Relaxed structures: HfS

Films of HfS with (11-20) faces were cut to different thicknesses. Each has the bulk's composition, and bare surfaces. The in-plane lattice was held at the bulk's, and all atoms relaxed.

The (11-20) surface of HfS (P-6m2), 6.7 Å film, relaxed in r2SCAN:
8
Lattice="3.4341 0 0 0 5.8772 0 0 0 18.0352" pbc="T T F"
S 1.717 4.877 6.309
Hf 0 3.089 6.809
Hf 0 5.826 8.123
S 1.717 1.881 8.155
Hf 0 2.887 9.912
S 1.717 4.819 9.881
Hf 0 0.15 11.226
S 1.717 1.939 11.726

The (11-20) surface of HfS (P-6m2), 6.7 Å film, relaxed in PBEsol:
8
Lattice="3.4085 0 0 0 5.8155 0 0 0 18.0352" pbc="T T F"
S 1.704 4.842 6.395
Hf 0 3.01 6.724
Hf 0 5.762 8.145
S 1.704 1.894 8.173
Hf 0 2.855 9.89
S 1.704 4.802 9.862
Hf 0 0.102 11.312
S 1.704 1.934 11.64

The (11-20) surface of HfS (P-6m2), 8.4 Å film, relaxed in r2SCAN:
10
Lattice="3.4341 0 0 0 5.8772 0 0 0 19.7137" pbc="T T F"
S 1.717 4.914 6.323
Hf 0 3.105 6.77
S 1.717 1.878 8.149
Hf 0 5.802 8.137
Hf 0 2.899 9.857
S 1.717 4.885 9.857
S 1.717 1.878 11.564
Hf 0 5.802 11.577
Hf 0 3.105 12.943
S 1.717 4.914 13.391

The (11-20) surface of HfS (P-6m2), 8.4 Å film, relaxed in PBEsol:
10
Lattice="3.4085 0 0 0 5.8155 0 0 0 19.7137" pbc="T T F"
S 1.704 4.871 6.392
Hf 0 3.041 6.742
S 1.704 1.874 8.173
Hf 0 5.745 8.16
Hf 0 2.877 9.857
S 1.704 4.83 9.857
S 1.704 1.874 11.541
Hf 0 5.745 11.553
Hf 0 3.041 12.972
S 1.704 4.871 13.322

The (11-20) surface of HfS (P-6m2), 10.1 Å film, relaxed in r2SCAN:
12
Lattice="3.4341 0 0 0 5.8772 0 0 0 21.3921" pbc="T T F"
S 1.717 4.911 6.322
Hf 0 3.082 6.7
S 1.717 1.894 8.134
Hf 0 5.818 8.111
Hf 0 2.919 9.846
S 1.717 4.885 9.855
S 1.717 1.947 11.537
Hf 0 5.857 11.546
Hf 0 2.879 13.281
S 1.717 4.833 13.258
Hf 0 0.143 14.692
S 1.717 1.973 15.07

The (11-20) surface of HfS (P-6m2), 10.1 Å film, relaxed in PBEsol:
12
Lattice="3.4085 0 0 0 5.8155 0 0 0 21.3921" pbc="T T F"
S 1.704 4.864 6.396
Hf 0 3.017 6.675
Hf 0 5.756 8.134
S 1.704 1.894 8.166
Hf 0 2.892 9.851
S 1.704 4.838 9.859
S 1.704 1.93 11.533
Hf 0 5.8 11.541
S 1.704 4.802 13.226
Hf 0 2.848 13.258
Hf 0 0.11 14.717
S 1.704 1.957 14.997

The (11-20) surface of HfS (P-6m2), 11.7 Å film, relaxed in r2SCAN:
14
Lattice="3.4341 0 0 0 5.8772 0 0 0 23.0705" pbc="T T F"
S 1.717 4.908 6.32
Hf 0 3.071 6.677
S 1.717 1.899 8.116
Hf 0 5.827 8.099
Hf 0 2.923 9.822
S 1.717 4.889 9.846
S 1.717 1.95 11.535
Hf 0 5.869 11.535
Hf 0 2.923 13.248
S 1.717 4.889 13.225
S 1.717 1.899 14.954
Hf 0 5.827 14.971
Hf 0 3.071 16.393
S 1.717 4.908 16.751

The (11-20) surface of HfS (P-6m2), 11.7 Å film, relaxed in PBEsol:
14
Lattice="3.4085 0 0 0 5.8155 0 0 0 23.0705" pbc="T T F"
S 1.704 4.869 6.398
Hf 0 3.023 6.676
Hf 0 5.762 8.137
S 1.704 1.896 8.159
Hf 0 2.89 9.839
S 1.704 4.835 9.86
S 1.704 1.927 11.535
Hf 0 5.801 11.535
Hf 0 2.89 13.231
S 1.704 4.835 13.211
S 1.704 1.896 14.912
Hf 0 5.762 14.933
Hf 0 3.023 16.394
S 1.704 4.869 16.672
